Crystal record: Ba2Mg2Au2SiGe3 (C2)

This crystal was derived from SrMgAuSi2 (I-4m2) by replacing Sr by Ba, then replacing 75% of the Si by Ge in an ordered pattern.

Method
Structure relaxed by r2SCAN in the program VASP. Relaxed separately: PBEsol (GPAW) and the machine-learned potential PET-MAD-S 1.6.

Computing times, on virtual CPUs of a shared AMD EPYC server
Method | k-points | One run
r2SCAN (VASP) | 6×6×5 | not given
r2SCAN (GPAW) | 6×6×5 | 4.1 min on 8 CPUs
PBEsol (GPAW) | 6×6×5 | 2.9 min on 4 CPUs
MS2 (VASP) | 6×6×5 | not given
OFR2 (VASP) | 6×6×5 | not given
PET-MAD-S 1.6 | n/a | under 1 s on 1 CPU
One run is the wall time to compute the 10-atom cell from scratch, at fixed geometry with those k-points, plus any analysis of its bands, orbitals and charges, which differs between methods.

The density of states is a broadened average over interpolated bands, and can be 20% or more from the value at the Fermi level itself.

Structure
The crystal is monoclinic (C2). Its primitive cell in extended XYZ format, in Å:
10
Lattice="-2.2789 -2.2567 -5.557 2.2789 2.2567 -5.557 4.5572 -4.5126 0" pbc="T T T"
Mg 2.25 0.007 -8.345
Mg 2.307 -4.519 -8.345
Si 0 0 -6.828
Ge 2.279 -2.256 -1.327
Ge 2.279 -2.256 -9.851
Ge 0 0 -4.325
Ba 0 0 -0.011
Ba 2.279 -2.256 -5.53
Au 0.016 -2.119 -8.281
Au 4.541 -2.394 -8.281

Properties
Formation energy (eV/atom): r2SCAN gives −0.568, PBEsol gives −0.553, PET-MAD-S 1.6 gives −0.588
Volume per atom (Å³): r2SCAN gives 22.86, PBEsol gives 22.37, PET-MAD-S 1.6 gives 22.85
Bulk modulus (GPa): PET-MAD-S 1.6 gives 61
Density of states within 0.4 eV of E_F (states/eV per atom): r2SCAN gives 0.27, PBEsol gives 0.28

It has no band gap in r2SCAN.

Stability
At 0 K, PET-MAD-S 1.6 finds no imaginary vibration in a supercell of 80 atoms. Its r2SCAN energy of mixing from BaMgAuSi2 and BaMgAuGe2 in the I-4m2 structure is −3 meV/atom.